Relaxed structures: La2Co2O3Se2

Films of La2Co2O3Se2 with (100) faces were cut to different thicknesses. Each has the bulk's composition, and bare surfaces. The in-plane lattice was held at the bulk's, and all atoms relaxed.

La2Co2O3Se2 (I4/mmm), spin-polarized, not the ground state, relaxed in PBEsol:
{"group": "I4/mmm", "cell": {"a": 3.989, "c": 18.13}, "sites": [["Co", "4c", 0, 0.5, 0], ["La", "4e", 0, 0, 0.3186], ["O", "2b", 0, 0, 0.5], ["O", "4d", 0, 0.5, 0.25], ["Se", "4e", 0, 0, 0.0931]]}

The (100) surface of La2Co2O3Se2 (I4/mmm), 4.0 Å film, spin-polarized, not the ground state, relaxed in PBEsol:
18
Lattice="18.1297 0 0 0 3.9887 0 0 0 14.9943" pbc="T T F"
Se 7.531 1.994 5.424
Se 10.599 1.994 5.424
Co 9.065 0 5.657
O 3.829 0 6.797
O 14.301 0 6.797
O 0 1.994 7.285
Co 9.065 1.994 7.291
La 6.065 0 7.449
La 12.064 0 7.449
La 3 1.994 7.545
La 15.13 1.994 7.545
Co 0 0 7.703
O 9.065 0 7.709
O 5.236 1.994 8.197
O 12.894 1.994 8.197
Co 0 1.994 9.337
Se 1.534 0 9.57
Se 16.595 0 9.57

The (100) surface of La2Co2O3Se2 (I4/mmm), 6.0 Å film, spin-polarized, not the ground state, relaxed in PBEsol:
27
Lattice="18.1297 0 0 0 3.9887 0 0 0 16.9887" pbc="T T F"
O 4.286 0 6.483
O 13.844 0 6.483
O 0 1.994 6.612
La 3.268 1.994 6.594
Se 7.508 1.994 6.582
Se 10.622 1.994 6.582
La 14.862 1.994 6.594
Co 9.065 0 6.665
Co 0 0 6.849
Se 1.754 0 8.494
La 5.806 0 8.494
O 9.065 0 8.494
La 12.324 0 8.494
Se 16.376 0 8.494
Co 0 1.994 8.494
O 4.508 1.994 8.494
Co 9.065 1.994 8.494
O 13.621 1.994 8.494
Co 0 0 10.139
Co 9.065 0 10.323
O 0 1.994 10.377
La 3.268 1.994 10.395
Se 7.508 1.994 10.407
Se 10.622 1.994 10.407
La 14.862 1.994 10.395
O 4.286 0 10.506
O 13.844 0 10.506
